Crystal record: TbPbCr3O7 (Cmm2)

The starting structure is that of CaPrAl3O7 (Cmm2), with Pr replaced by Tb, Al replaced by Cr, and Ca replaced by Pb.

VASP relaxed the atoms and the lattice in PBE+U, with PBE PAW potentials (O, Cr_pv, Tb_3, Pb_d), a 520 eV cutoff, Gaussian smearing of 0.05 eV, U = 3.7 eV on Cr d and 3×3×4 k-points along the computed cell's own vectors. r2SCAN was run once at that geometry, with no U, from the same starting spins. Its potential for Cr has the 3p shell in the core. The spins are collinear and spin–orbit coupling is left out, so no moment has an orbital part. An atom's moment is the part within a sphere round it, so the atoms' moments needn't add up to the cell's. In a test, such moments on V to Ni lay typically 0.2 to 0.4 μB from measured ordered moments. In a test, a search of spin orders like the one below ended with antiparallel spins for three in four known antiferromagnets, and with parallel ones for seven in eight ferromagnets.

Computing times, on virtual CPUs of a shared Intel Xeon server
Method | k-points | Work | Runs | Total CPU time
PBE+U (VASP) | 3×3×4 | 1 cell of 24 atoms, relaxed | 8 | 5.7 h
r2SCAN (VASP) | 3×3×4 | 1 cell of 24 atoms, fixed geometry | 1 | 89 min
A total includes any relaxation, mostly from another method's geometry, and further runs for band edges, spin states, other properties or references, whose cells and meshes can differ.

A machine-learned potential finds that the relaxed structure, once disturbed, distorts and gains about 176 meV per atom or more. The 4f electrons of Tb are frozen in the core, as in Tb³⁺, so no computed moment includes theirs. By Hund's rules the free ion has 9 μB, from spin and orbit together, and a crystal's field can lower that. The PBE+U formation energy is against the pure elements, each relaxed by the same method but with no U on Cr. It includes the fitted corrections of Wang et al. (2021) that the Materials Project uses: −0.687 eV for each O and −1.999 eV for each Cr. In a test on known compounds, such values lay typically 0.05 eV per atom from measured enthalpies, and over 0.18 in one case of ten. It doesn't show whether the crystal is stable against other compounds.

The crystal is orthorhombic, Cmm2 (No. 35), with a = 10.995 Å, b = 11.233 Å, c = 5.551 Å. These and the sites are of the conventional cell, and the computed one has 24 atoms.

Element | Site | Position | Spin moment in PBE+U, without the 4f electrons of Tb (μB) | Spin moment in r2SCAN, without the 4f electrons of Tb (μB)
O | 4e | 0, 0.1208, 0.3128 | −0.03 | 0.01
O | 4d | 0.3454, 0, 0.6935 | −0.02 | 0.01
O | 2b | 0, 1/2, 0.1332 | −0.09 | −0.07
O | 2a | 0, 0, 0.7827 | −0.03 | 0.00
O | 8f | 0.1290, 0.2028, 0.7763 | −0.02 | 0.00
O | 8f | 0.2690, 0.1219, 0.2326 | −0.02 | 0.00
Cr | 4e | 0, 0.1399, 0.9764 | 2.87 | 2.77
Cr | 4d | 0.3390, 0, 0.0291 | 2.90 | 2.78
Cr | 4c | 1/4, 1/4, 0.0061 | 2.94 | 2.90
Tb | 4d | 0.1592, 0, 0.4915 | 0.04 | 0.05
Pb | 4e | 0, 0.3378, 0.5149 | 0.02 | 0.02

Net spin moment of the 24-atom cell, without the 4f electrons of Tb: PBE+U gives 18.00 μB, r2SCAN gives 18.00 μB
Formation energy: PBE+U gives −2.199 eV/atom
Volume: PBE+U gives 14.28 Å³ per atom

In PBE+U the state given has parallel spins, and a gap at the computed k-points. Its spins started with sizes of 4 μB on Cr. The crystal was first relaxed from a start with parallel spins, and two other patterns of signs were then tried at that geometry. The first state is the one given. The nearest other had antiparallel spins that cancel, and lay 46 meV per atom of Cr above it. An order that wasn't tried may lie lower. The relaxation kept the symmetry of the atoms and their starting spins. Any distortions of under 0.02 Å were then averaged out.